Relaxed structures: La2Rh3ZnP4

In La2Rh3ZnP4, one Zn atom in 4 was replaced by Li, Mg or In. All runs used one cell of 40 atoms, in which the atoms and the lattice relaxed.

La2Rh3ZnP4 (P-4m2), relaxed in r2SCAN+SOC:
{"group": "P-4m2", "cell": {"a": 4.222, "c": 9.681}, "sites": [["La", "2g", 0, 0.5, 0.7416], ["P", "1c", 0.5, 0.5, 0.5], ["P", "1d", 0, 0, 0.5], ["P", "2g", 0, 0.5, 0.1396], ["Rh", "1a", 0, 0, 0], ["Rh", "2g", 0, 0.5, 0.3919], ["Zn", "1b", 0.5, 0.5, 0]]}

La2Rh3ZnP4 (P-4m2), relaxed in HSE06:
{"group": "P-4m2", "cell": {"a": 4.195, "c": 9.672}, "sites": [["La", "2g", 0, 0.5, 0.7405], ["P", "1c", 0.5, 0.5, 0.5], ["P", "1d", 0, 0, 0.5], ["P", "2g", 0, 0.5, 0.1409], ["Rh", "1a", 0, 0, 0], ["Rh", "2g", 0, 0.5, 0.3933], ["Zn", "1b", 0.5, 0.5, 0]]}

La2Rh3ZnP4 (P-4m2), relaxed in HSEsol:
{"group": "P-4m2", "cell": {"a": 4.162, "c": 9.593}, "sites": [["La", "2g", 0, 0.5, 0.7413], ["P", "1c", 0.5, 0.5, 0.5], ["P", "1d", 0, 0, 0.5], ["P", "2g", 0, 0.5, 0.1403], ["Rh", "1a", 0, 0, 0], ["Rh", "2g", 0, 0.5, 0.3923], ["Zn", "1b", 0.5, 0.5, 0]]}

Li substituting for Zn in La2Rh3ZnP4 (P-4m2), 1 in 4, relaxed in r2SCAN:
{"group": "I-4m2", "cell": {"a": 8.462, "c": 19.273}, "sites": [["La", "8i", 0, 0.2485, 0.128], ["La", "8i", 0, 0.2508, 0.629], ["Li", "2a", 0, 0, 0], ["P", "2c", 0, 0.5, 0.25], ["P", "2d", 0, 0.5, 0.75], ["P", "4e", 0, 0, 0.2498], ["P", "8h", 0.2496, 0.2504, 0.25], ["P", "8i", 0, 0.2501, 0.4304], ["P", "8i", 0, 0.2527, 0.9312], ["Rh", "8g", 0.2492, 0.2492, 0], ["Rh", "8i", 0, 0.2504, 0.304], ["Rh", "8i", 0, 0.2508, 0.8036], ["Zn", "2b", 0, 0, 0.5], ["Zn", "4f", 0, 0.5, 0.5013]]}

Li substituting for Zn in La2Rh3ZnP4 (P-4m2), 1 in 4, relaxed in PBEsol:
{"group": "I-4m2", "cell": {"a": 8.367, "c": 19.137}, "sites": [["La", "8i", 0, 0.2487, 0.1279], ["La", "8i", 0, 0.2507, 0.6288], ["Li", "2a", 0, 0, 0], ["P", "2c", 0, 0.5, 0.25], ["P", "2d", 0, 0.5, 0.75], ["P", "4e", 0, 0, 0.2498], ["P", "8h", 0.2497, 0.2503, 0.25], ["P", "8i", 0, 0.2502, 0.4304], ["P", "8i", 0, 0.2519, 0.9311], ["Rh", "8g", 0.2492, 0.2492, 0], ["Rh", "8i", 0, 0.2503, 0.3052], ["Rh", "8i", 0, 0.2507, 0.8049], ["Zn", "2b", 0, 0, 0.5], ["Zn", "4f", 0, 0.5, 0.5011]]}

Li substituting for Zn in La2Rh3ZnP4 (P-4m2), 1 in 4, relaxed in r2SCAN+SOC:
{"group": "I-4m2", "cell": {"a": 8.464, "c": 19.265}, "sites": [["La", "8i", 0, 0.2485, 0.128], ["La", "8i", 0, 0.2507, 0.629], ["Li", "2a", 0, 0, 0], ["P", "2c", 0, 0.5, 0.25], ["P", "2d", 0, 0.5, 0.75], ["P", "4e", 0, 0, 0.2498], ["P", "8h", 0.2496, 0.2504, 0.25], ["P", "8i", 0, 0.2501, 0.4305], ["P", "8i", 0, 0.2529, 0.9312], ["Rh", "8g", 0.249, 0.249, 0], ["Rh", "8i", 0, 0.2504, 0.304], ["Rh", "8i", 0, 0.2508, 0.8036], ["Zn", "2b", 0, 0, 0.5], ["Zn", "4f", 0, 0.5, 0.5012]]}

Li substituting for Zn in La2Rh3ZnP4 (P-4m2), 1 in 4, relaxed in HSE06:
{"group": "I-4m2", "cell": {"a": 8.404, "c": 19.256}, "sites": [["La", "8i", 0, 0.2482, 0.1284], ["La", "8i", 0, 0.251, 0.6295], ["Li", "2a", 0, 0, 0], ["P", "2c", 0, 0.5, 0.25], ["P", "2d", 0, 0.5, 0.75], ["P", "4e", 0, 0, 0.2498], ["P", "8h", 0.2497, 0.2503, 0.25], ["P", "8i", 0, 0.2504, 0.4296], ["P", "8i", 0, 0.2512, 0.9307], ["Rh", "8g", 0.2495, 0.2495, 0.5], ["Rh", "8i", 0, 0.2504, 0.3033], ["Rh", "8i", 0, 0.2507, 0.803], ["Zn", "2b", 0, 0, 0.5], ["Zn", "4f", 0, 0.5, 0.5011]]}

Mg substituting for Zn in La2Rh3ZnP4 (P-4m2), 1 in 4, relaxed in r2SCAN:
{"group": "I-4m2", "cell": {"a": 8.452, "c": 19.449}, "sites": [["La", "8i", 0, 0.2498, 0.629], ["La", "8i", 0, 0.2518, 0.1308], ["Mg", "2a", 0, 0, 0], ["P", "2c", 0, 0.5, 0.25], ["P", "2d", 0, 0.5, 0.75], ["P", "4e", 0, 0, 0.2506], ["P", "8h", 0.2495, 0.2505, 0.25], ["P", "8i", 0, 0.2502, 0.4306], ["P", "8i", 0, 0.255, 0.9286], ["Rh", "8g", 0.2471, 0.2471, 0], ["Rh", "8i", 0, 0.2499, 0.3043], ["Rh", "8i", 0, 0.2507, 0.803], ["Zn", "2b", 0, 0, 0.5], ["Zn", "4f", 0, 0.5, 0.5001]]}

Mg substituting for Zn in La2Rh3ZnP4 (P-4m2), 1 in 4, relaxed in PBEsol:
{"group": "I-4m2", "cell": {"a": 8.361, "c": 19.305}, "sites": [["La", "8i", 0, 0.2496, 0.6288], ["La", "8i", 0, 0.2517, 0.1305], ["Mg", "2a", 0, 0, 0], ["P", "2c", 0, 0.5, 0.25], ["P", "2d", 0, 0.5, 0.75], ["P", "4e", 0, 0, 0.2505], ["P", "8h", 0.2495, 0.2505, 0.25], ["P", "8i", 0, 0.2503, 0.4304], ["P", "8i", 0, 0.2557, 0.9285], ["Rh", "8g", 0.2481, 0.2481, 0], ["Rh", "8i", 0, 0.2499, 0.3055], ["Rh", "8i", 0, 0.2507, 0.8042], ["Zn", "2b", 0, 0, 0.5], ["Zn", "4f", 0, 0.5, 0.0001]]}

Mg substituting for Zn in La2Rh3ZnP4 (P-4m2), 1 in 4, relaxed in r2SCAN+SOC:
{"group": "I-4m2", "cell": {"a": 8.453, "c": 19.446}, "sites": [["La", "8i", 0, 0.2498, 0.629], ["La", "8i", 0, 0.2518, 0.1308], ["Mg", "2a", 0, 0, 0], ["P", "2c", 0, 0.5, 0.25], ["P", "2d", 0, 0.5, 0.75], ["P", "4e", 0, 0, 0.2505], ["P", "8h", 0.2495, 0.2505, 0.25], ["P", "8i", 0, 0.2502, 0.4306], ["P", "8i", 0, 0.255, 0.9286], ["Rh", "8g", 0.2471, 0.2471, 0], ["Rh", "8i", 0, 0.2499, 0.3043], ["Rh", "8i", 0, 0.2507, 0.803], ["Zn", "2b", 0, 0, 0.5], ["Zn", "4f", 0, 0.5, 0.5002]]}

Mg substituting for Zn in La2Rh3ZnP4 (P-4m2), 1 in 4, relaxed in HSE06:
{"group": "I-4m2", "cell": {"a": 8.396, "c": 19.428}, "sites": [["La", "8i", 0, 0.2499, 0.6295], ["La", "8i", 0, 0.2514, 0.1312], ["Mg", "2a", 0, 0, 0], ["P", "2c", 0, 0.5, 0.25], ["P", "2d", 0, 0.5, 0.75], ["P", "4e", 0, 0, 0.2506], ["P", "8h", 0.2495, 0.2505, 0.25], ["P", "8i", 0, 0.2502, 0.4298], ["P", "8i", 0, 0.2543, 0.9279], ["Rh", "8g", 0.2483, 0.2483, 0], ["Rh", "8i", 0, 0.2499, 0.3036], ["Rh", "8i", 0, 0.2506, 0.8024], ["Zn", "2b", 0, 0, 0.5], ["Zn", "4f", 0, 0.5, 0.5001]]}

In substituting for Zn in La2Rh3ZnP4 (P-4m2), 1 in 4, relaxed in r2SCAN:
{"group": "I-4m2", "cell": {"a": 8.459, "c": 19.528}, "sites": [["In", "2a", 0, 0, 0], ["La", "8i", 0, 0.2483, 0.6292], ["La", "8i", 0, 0.2527, 0.132], ["P", "2c", 0, 0.5, 0.25], ["P", "2d", 0, 0.5, 0.75], ["P", "4e", 0, 0, 0.251], ["P", "8h", 0.2492, 0.2508, 0.25], ["P", "8i", 0, 0.2505, 0.4308], ["P", "8i", 0, 0.2622, 0.9256], ["Rh", "8g", 0.2421, 0.2421, 0], ["Rh", "8i", 0, 0.25, 0.3045], ["Rh", "8i", 0, 0.2503, 0.8027], ["Zn", "2b", 0, 0, 0.5], ["Zn", "4f", 0, 0.5, 0.0005]]}

In substituting for Zn in La2Rh3ZnP4 (P-4m2), 1 in 4, relaxed in PBEsol:
{"group": "I-4m2", "cell": {"a": 8.368, "c": 19.362}, "sites": [["In", "2a", 0, 0, 0], ["La", "8i", 0, 0.2482, 0.6291], ["La", "8i", 0, 0.2526, 0.1313], ["P", "2c", 0, 0.5, 0.25], ["P", "2d", 0, 0.5, 0.75], ["P", "4e", 0, 0, 0.2507], ["P", "8h", 0.2493, 0.2507, 0.25], ["P", "8i", 0, 0.2503, 0.4305], ["P", "8i", 0, 0.2623, 0.9264], ["Rh", "8g", 0.2474, 0.2474, 0], ["Rh", "8i", 0, 0.2501, 0.3055], ["Rh", "8i", 0, 0.2503, 0.8041], ["Zn", "2b", 0, 0, 0.5], ["Zn", "4f", 0, 0.5, 0.001]]}

In substituting for Zn in La2Rh3ZnP4 (P-4m2), 1 in 4, relaxed in r2SCAN+SOC:
{"group": "I-4m2", "cell": {"a": 8.462, "c": 19.518}, "sites": [["In", "2a", 0, 0, 0], ["La", "8i", 0, 0.2483, 0.6292], ["La", "8i", 0, 0.2527, 0.132], ["P", "2c", 0, 0.5, 0.25], ["P", "2d", 0, 0.5, 0.75], ["P", "4e", 0, 0, 0.251], ["P", "8h", 0.2492, 0.2508, 0.25], ["P", "8i", 0, 0.2505, 0.4309], ["P", "8i", 0, 0.2623, 0.9256], ["Rh", "8g", 0.2419, 0.2419, 0], ["Rh", "8i", 0, 0.25, 0.3045], ["Rh", "8i", 0, 0.2503, 0.8027], ["Zn", "2b", 0, 0, 0.5], ["Zn", "4f", 0, 0.5, 0.0005]]}

In substituting for Zn in La2Rh3ZnP4 (P-4m2), 1 in 4, relaxed in HSE06:
{"group": "I-4m2", "cell": {"a": 8.401, "c": 19.506}, "sites": [["In", "2a", 0, 0, 0], ["La", "8i", 0, 0.2486, 0.6298], ["La", "8i", 0, 0.2526, 0.1322], ["P", "2c", 0, 0.5, 0.25], ["P", "2d", 0, 0.5, 0.75], ["P", "4e", 0, 0, 0.2508], ["P", "8h", 0.2494, 0.2506, 0.25], ["P", "8i", 0, 0.2504, 0.4298], ["P", "8i", 0, 0.2606, 0.9253], ["Rh", "8g", 0.2445, 0.2445, 0], ["Rh", "8i", 0, 0.25, 0.3035], ["Rh", "8i", 0, 0.2502, 0.8022], ["Zn", "2b", 0, 0, 0.5], ["Zn", "4f", 0, 0.5, 0.0007]]}

In substituting for Zn in La2Rh3ZnP4 (P-4m2), 1 in 4, relaxed in HSEsol:
{"group": "I-4m2", "cell": {"a": 8.337, "c": 19.339}, "sites": [["In", "2a", 0, 0, 0], ["La", "8i", 0, 0.2485, 0.6295], ["La", "8i", 0, 0.2525, 0.1318], ["P", "2c", 0, 0.5, 0.25], ["P", "2d", 0, 0.5, 0.75], ["P", "4e", 0, 0, 0.2507], ["P", "8h", 0.2494, 0.2506, 0.25], ["P", "8i", 0, 0.2504, 0.43], ["P", "8i", 0, 0.2607, 0.9258], ["Rh", "8g", 0.2458, 0.2458, 0], ["Rh", "8i", 0, 0.2501, 0.3039], ["Rh", "8i", 0, 0.2502, 0.8027], ["Zn", "2b", 0, 0, 0.5], ["Zn", "4f", 0, 0.5, 0.0008]]}
